Relaxed structures: Nb4Mn5Al

One point defect at a time was put into Nb4Mn5Al: Nb-on-Al antisite; Mn vacancy (next to 6 Mn and 8 Nb); Nb vacancy (14-fold site). The perfect cell has 40 atoms. Its lattice was held, and the atoms relaxed.

Nb4Mn5Al (P4/mmm), spin-polarized, relaxed in r2SCAN (doubtful):
{"group": "P4/mmm", "cell": {"a": 3.053, "c": 15.674}, "sites": [["Al", "1b", 0, 0, 0.5], ["Mn", "1c", 0.5, 0.5, 0], ["Mn", "2h", 0.5, 0.5, 0.1953], ["Mn", "2h", 0.5, 0.5, 0.4011], ["Nb", "2g", 0, 0, 0.0973], ["Nb", "2g", 0, 0, 0.2918]]}

A neutral Nb-on-Al antisite in Nb4Mn5Al (P4/mmm), 40-atom cell, spin-polarized, relaxed in PBEsol:
{"group": "I4/mmm", "cell": {"a": 6.05, "c": 29.659}, "sites": [["Al", "2b", 0, 0, 0.5], ["Al", "4c", 0, 0.5, 0], ["Mn", "8f", 0.25, 0.25, 0.25], ["Mn", "16m", 0.249, 0.249, 0.3509], ["Mn", "16m", 0.2492, 0.2492, 0.0495], ["Nb", "2a", 0, 0, 0], ["Nb", "4e", 0, 0, 0.0993], ["Nb", "4e", 0, 0, 0.1998], ["Nb", "4e", 0, 0, 0.3013], ["Nb", "4e", 0, 0, 0.4039], ["Nb", "8g", 0, 0.5, 0.0961], ["Nb", "8g", 0, 0.5, 0.1989]]}

A neutral Nb-on-Al antisite in Nb4Mn5Al (P4/mmm), 40-atom cell, spin-polarized, relaxed in r2SCAN (doubtful):
{"group": "I4/mmm", "cell": {"a": 6.107, "c": 31.347}, "sites": [["Al", "2b", 0, 0, 0.5], ["Al", "4c", 0, 0.5, 0], ["Mn", "8f", 0.25, 0.25, 0.25], ["Mn", "16m", 0.2493, 0.2493, 0.0502], ["Mn", "16m", 0.2495, 0.2495, 0.3472], ["Nb", "2a", 0, 0, 0], ["Nb", "4e", 0, 0, 0.1053], ["Nb", "4e", 0, 0, 0.2015], ["Nb", "4e", 0, 0, 0.2984], ["Nb", "4e", 0, 0, 0.3952], ["Nb", "8g", 0, 0.5, 0.1044], ["Nb", "8g", 0, 0.5, 0.2015]]}

A neutral Mn vacancy (next to 6 Mn and 8 Nb) in Nb4Mn5Al (P4/mmm), 40-atom cell, spin-polarized, relaxed in PBEsol:
{"group": "I4mm", "cell": {"a": 6.05, "c": 29.659}, "sites": [["Al", "8c", 0.2394, 0.2394, 0.9996], ["Mn", "2a", 0, 0, 0.0504], ["Mn", "2a", 0, 0, 0.149], ["Mn", "2a", 0, 0, 0.25], ["Mn", "2a", 0, 0, 0.457], ["Mn", "2a", 0, 0, 0.5442], ["Mn", "2a", 0, 0, 0.6487], ["Mn", "2a", 0, 0, 0.7513], ["Mn", "2a", 0, 0, 0.8511], ["Mn", "2a", 0, 0, 0.948], ["Mn", "4b", 0, 0.5, 0.0485], ["Mn", "4b", 0, 0.5, 0.1486], ["Mn", "4b", 0, 0.5, 0.2502], ["Mn", "4b", 0, 0.5, 0.3514], ["Mn", "4b", 0, 0.5, 0.4504], ["Nb", "8c", 0.2468, 0.2468, 0.302], ["Nb", "8c", 0.2476, 0.2476, 0.4034], ["Nb", "8c", 0.2497, 0.2497, 0.096], ["Nb", "8c", 0.2499, 0.2499, 0.6991]]}

A neutral Mn vacancy (next to 6 Mn and 8 Nb) in Nb4Mn5Al (P4/mmm), 40-atom cell, spin-polarized, relaxed in r2SCAN (doubtful):
{"group": "I4mm", "cell": {"a": 6.107, "c": 31.347}, "sites": [["Al", "8c", 0.2491, 0.2491, 0.9996], ["Mn", "2a", 0, 0, 0.0494], ["Mn", "2a", 0, 0, 0.1526], ["Mn", "2a", 0, 0, 0.2493], ["Mn", "2a", 0, 0, 0.4509], ["Mn", "2a", 0, 0, 0.5489], ["Mn", "2a", 0, 0, 0.6529], ["Mn", "2a", 0, 0, 0.7508], ["Mn", "2a", 0, 0, 0.8476], ["Mn", "2a", 0, 0, 0.9488], ["Mn", "4b", 0, 0.5, 0.0494], ["Mn", "4b", 0, 0.5, 0.1526], ["Mn", "4b", 0, 0.5, 0.2502], ["Mn", "4b", 0, 0.5, 0.3473], ["Mn", "4b", 0, 0.5, 0.4495], ["Nb", "8c", 0.2462, 0.2462, 0.3944], ["Nb", "8c", 0.2464, 0.2464, 0.2994], ["Nb", "8c", 0.2497, 0.2497, 0.7019], ["Nb", "8c", 0.2498, 0.2498, 0.6044]]}

A neutral Nb vacancy (14-fold site) in Nb4Mn5Al (P4/mmm), 40-atom cell, spin-polarized, relaxed in PBEsol:
{"group": "I4mm", "cell": {"a": 6.05, "c": 29.659}, "sites": [["Al", "2a", 0, 0, 0.2514], ["Al", "2a", 0, 0, 0.7504], ["Al", "4b", 0, 0.5, 0.2507], ["Mn", "8c", 0.2438, 0.2438, 0.201], ["Mn", "8c", 0.2462, 0.2462, 0.6024], ["Mn", "8c", 0.249, 0.249, 0.0005], ["Mn", "8c", 0.2497, 0.2497, 0.8987], ["Mn", "8c", 0.2498, 0.2498, 0.7977], ["Nb", "2a", 0, 0, 0.0549], ["Nb", "2a", 0, 0, 0.3457], ["Nb", "2a", 0, 0, 0.4484], ["Nb", "2a", 0, 0, 0.5506], ["Nb", "2a", 0, 0, 0.6525], ["Nb", "2a", 0, 0, 0.8457], ["Nb", "2a", 0, 0, 0.9498], ["Nb", "4b", 0, 0.5, 0.0508], ["Nb", "4b", 0, 0.5, 0.1517], ["Nb", "4b", 0, 0.5, 0.3456], ["Nb", "4b", 0, 0.5, 0.4486]]}

A neutral Nb vacancy (14-fold site) in Nb4Mn5Al (P4/mmm), 40-atom cell, spin-polarized, relaxed in r2SCAN (doubtful):
{"group": "I4mm", "cell": {"a": 6.107, "c": 31.347}, "sites": [["Al", "2a", 0, 0, 0.2516], ["Al", "2a", 0, 0, 0.7472], ["Al", "4b", 0, 0.5, 0.2491], ["Mn", "8c", 0.2414, 0.2414, 0.1996], ["Mn", "8c", 0.2473, 0.2473, 0.7985], ["Mn", "8c", 0.2498, 0.2498, 0.601], ["Mn", "8c", 0.2498, 0.2498, 0.4012], ["Mn", "8c", 0.25, 0.25, 0.4987], ["Nb", "2a", 0, 0, 0.0466], ["Nb", "2a", 0, 0, 0.3525], ["Nb", "2a", 0, 0, 0.45], ["Nb", "2a", 0, 0, 0.5472], ["Nb", "2a", 0, 0, 0.6507], ["Nb", "2a", 0, 0, 0.853], ["Nb", "2a", 0, 0, 0.9501], ["Nb", "4b", 0, 0.5, 0.0473], ["Nb", "4b", 0, 0.5, 0.151], ["Nb", "4b", 0, 0.5, 0.3529], ["Nb", "4b", 0, 0.5, 0.45]]}
